Monoclinic Y3ScTe8 from first principles

Y3ScTe8 was built from ScTe2 (Immm) by replacing 75% of the Sc by Y in an ordered pattern.

Method
We optimised the atoms and lattice with plane-wave r2SCAN in VASP, keeping the symmetry. For comparison we relaxed it with PBEsol (VASP) and the machine-learned potential PET-MAD-S 1.6.

Computing times, on virtual CPUs of a shared Intel Xeon server
Method | k-points | One run
r2SCAN (VASP) | 6×5×6 | 3.9 min on 12 CPUs
PBEsol (VASP) | 6×5×6 | 2 min on 8 CPUs
PET-MAD-S 1.6 | n/a | under 1 s on 1 CPU
One run is the wall time to compute the 12-atom cell from scratch, at fixed geometry with those k-points, plus any analysis of its bands, orbitals and charges, which differs between methods.

The density of states is a broadened average over interpolated bands, and can be 20% or more from the value at the Fermi level itself.

Structure
The crystal is monoclinic (C2). Its primitive cell in extended XYZ format, in Å:
12
Lattice="5.9877 4.1511 0 -6.0364 4.2235 0 -2.9939 -2.0755 7.1791" pbc="T T T"
Y -3.018 2.112 1.975
Y 2.994 2.076 1.97
Y 0 0 5.198
Sc -0.024 4.187 5.182
Te -7.522 2.105 7.17
Te -1.501 2.123 7.132
Te -4.536 2.101 7.132
Te 1.485 2.118 7.17
Te -2.991 4.209 4.176
Te -3.045 0.015 4.176
Te -0.042 6.201 3.076
Te -0.007 2.173 3.076

Properties
Method | Formation energy (eV/atom) | Volume per atom (Å³) | Bulk modulus (GPa) | Density of states within 0.4 eV of E_F (states/eV per atom)
r2SCAN | −1.321 | 30.12 | n/a | 0.36
PBEsol | −1.164 | 28.37 | n/a | 0.38
PET-MAD-S 1.6 | −1.329 | 30.22 | 39 | n/a

It has no band gap in r2SCAN, and the states at the Fermi level are mainly Te p.

Stability
At 0 K, PET-MAD-S 1.6 finds no imaginary vibration at the zone centre. Its r2SCAN energy of mixing from ScTe2 and YTe2 in the Immm structure is +8 meV/atom.